Computed properties of Hf6TaB7 (C2/m)

Hf6TaB7 was built from Hf6TaC7 (C2/m; itself made from HfC by substitution) by replacing C by B.

How was it computed?
Structure relaxed by PBE in the program VASP. Relaxed separately: the machine-learned potential PET-OMat-S.

Computing times, on virtual CPUs of a shared server
Method | k-points | One run
PBE (VASP) | 10×10×3 | 4.2 min on 8 CPUs
PET-OMat-S | n/a | under 1 s on 1 CPU
One run is the wall time to compute the 14-atom cell from scratch, at fixed geometry with those k-points, plus any analysis of its bands, orbitals and charges, which differs between methods.

The density of states is a broadened average over interpolated bands, and can be 20% or more from the value at the Fermi level itself.

Where are the atoms?
data_Hf6TaB7
_symmetry_space_group_name_H-M 'C2/m'
_symmetry_Int_Tables_number 12
_cell_length_a 11.241
_cell_length_b 3.39
_cell_length_c 10.184
_cell_angle_alpha 90
_cell_angle_beta 95.61
_cell_angle_gamma 90
loop_
_atom_site_label
_atom_site_fract_x
_atom_site_fract_y
_atom_site_fract_z
B1 0.1349 0 0.0672
B2 0.4288 0 0.2074
B3 0 0 0.5
B4 0.2869 0 0.6441
Hf1 0.0698 0 0.284
Hf2 0.3566 0 0.4261
Hf3 0.7827 0 0.1405
Ta1 0 0.5 0

What does the calculation predict?
Formation energy (eV/atom): PBE gives −0.462, PET-OMat-S gives −0.451
Volume per atom (Å³): PBE gives 13.80, PET-OMat-S gives 13.77
Bulk modulus (GPa): PET-OMat-S gives 169
Density of states within 0.4 eV of E_F (states/eV per atom): PBE gives 0.49

It has no band gap in PBE, and the states at the Fermi level are mainly Hf d and B p.

What is known of its stability?
At 0 K, PET-OMat-S finds no imaginary vibration in a supercell of 56 atoms.